Relaxed structures: GaNbO4

In GaNbO4, every Ga atom was replaced by Al, Sc or In. Each began in the structure of GaNbO4, and the atoms and the lattice relaxed within its symmetry.

InNbO4 (C2/m), held on the lattice of GaNbO4, relaxed in r2SCAN:
{"group": "C2/m", "cell": {"a": 12.491, "b": 3.794, "c": 6.622, "beta": 107.9}, "sites": [["In", "4i", 0.1956, 0, 0.2991], ["Nb", "4i", 0.0981, 0, 0.7255], ["O", "4i", 0.056, 0, 0.3857], ["O", "4i", 0.1066, 0, 0.9968], ["O", "4i", 0.1308, 0.5, 0.7166], ["O", "4i", 0.249, 0.5, 0.3422]]}

InNbO4 (C2/m), held on the lattice of GaNbO4, relaxed in PBEsol:
{"group": "C2/m", "cell": {"a": 12.526, "b": 3.791, "c": 6.61, "beta": 107.94}, "sites": [["In", "4i", 0.1949, 0, 0.2983], ["Nb", "4i", 0.0982, 0, 0.7248], ["O", "4i", 0.0558, 0, 0.3865], ["O", "4i", 0.1048, 0, 0.9962], ["O", "4i", 0.1314, 0.5, 0.7184], ["O", "4i", 0.2496, 0.5, 0.3423]]}
